Relaxed structures: CoPt5

The outermost plane of Co on both faces of a (110) film of CoPt5 was replaced by Fe, Ni or Ir. The film has 24 atoms in its cell. They relaxed, at the in-plane lattice that an earlier step gave it.

A (110) film of CoPt5, about 8 Å thick ({100} on the underlying cubic axes), spin-polarized, relaxed in PBEsol:
24
Lattice="11.6247 0 0 0 3.8492 0 0 0 18.7737" pbc="T T F"
Pt 5.812 0 6.501
Pt 3.839 1.925 6.534
Pt 7.785 1.925 6.534
Pt 1.83 0 6.574
Pt 9.795 0 6.574
Co 0 1.925 6.671
Co 0 0 8.346
Pt 3.818 0 8.435
Pt 7.806 0 8.435
Pt 1.754 1.925 8.447
Pt 5.812 1.925 8.417
Pt 9.871 1.925 8.447
Pt 1.754 0 10.327
Pt 9.871 0 10.327
Pt 3.818 1.925 10.339
Pt 7.806 1.925 10.339
Pt 5.812 0 10.356
Co 0 1.925 10.428
Co 0 0 12.102
Pt 3.839 0 12.239
Pt 7.785 0 12.239
Pt 1.83 1.925 12.2
Pt 9.795 1.925 12.2
Pt 5.812 1.925 12.273

A (110) film of CoPt5, about 8 Å thick ({100} on the underlying cubic axes), with Fe for the outermost Co, spin-polarized, relaxed in PBEsol:
24
Lattice="11.6247 0 0 0 3.8492 0 0 0 18.7711" pbc="T T F"
Pt 5.812 0 6.486
Pt 3.848 1.925 6.523
Pt 7.776 1.925 6.523
Pt 1.842 0 6.574
Pt 9.782 0 6.574
Fe 0 1.925 6.63
Co 0 0 8.378
Pt 3.829 0 8.432
Pt 7.796 0 8.432
Pt 1.757 1.925 8.44
Pt 5.812 1.925 8.411
Pt 9.868 1.925 8.44
Pt 1.757 0 10.331
Pt 9.868 0 10.331
Pt 3.829 1.925 10.34
Pt 7.796 1.925 10.34
Pt 5.812 0 10.36
Co 0 1.925 10.393
Fe 0 0 12.141
Pt 3.848 0 12.248
Pt 7.776 0 12.248
Pt 1.842 1.925 12.197
Pt 9.782 1.925 12.197
Pt 5.812 1.925 12.285

A (110) film of CoPt5, about 8 Å thick ({100} on the underlying cubic axes), with Ni for the outermost Co, spin-polarized, relaxed in PBEsol:
24
Lattice="11.6247 0 0 0 3.8492 0 0 0 18.7711" pbc="T T F"
Pt 5.812 0 6.513
Pt 3.83 1.925 6.537
Pt 7.794 1.925 6.537
Pt 1.81 0 6.582
Pt 9.815 0 6.582
Ni 0 1.925 6.663
Co 0 0 8.425
Pt 3.814 0 8.432
Pt 7.81 0 8.432
Pt 1.766 1.925 8.442
Pt 5.812 1.925 8.42
Pt 9.859 1.925 8.442
Pt 1.766 0 10.329
Pt 9.859 0 10.329
Co 0 1.925 10.346
Pt 3.814 1.925 10.339
Pt 7.81 1.925 10.339
Pt 5.812 0 10.351
Ni 0 0 12.108
Pt 3.83 0 12.235
Pt 7.794 0 12.235
Pt 1.81 1.925 12.189
Pt 9.815 1.925 12.189
Pt 5.812 1.925 12.258

A (110) film of CoPt5, about 8 Å thick ({100} on the underlying cubic axes), with Ir for the outermost Co, spin-polarized, relaxed in PBEsol:
24
Lattice="11.6247 0 0 0 3.8492 0 0 0 18.7711" pbc="T T F"
Pt 1.851 0 6.534
Pt 5.812 0 6.488
Pt 9.774 0 6.534
Pt 3.845 1.925 6.514
Pt 7.78 1.925 6.514
Ir 0 1.925 6.6
Co 0 0 8.346
Pt 3.829 0 8.425
Pt 7.796 0 8.425
Pt 5.812 1.925 8.407
Pt 1.801 1.925 8.454
Pt 9.824 1.925 8.454
Pt 1.801 0 10.317
Pt 9.824 0 10.317
Pt 3.829 1.925 10.346
Pt 7.796 1.925 10.346
Pt 5.812 0 10.364
Co 0 1.925 10.425
Ir 0 0 12.171
Pt 1.851 1.925 12.237
Pt 9.774 1.925 12.237
Pt 3.845 0 12.257
Pt 7.78 0 12.257
Pt 5.812 1.925 12.283
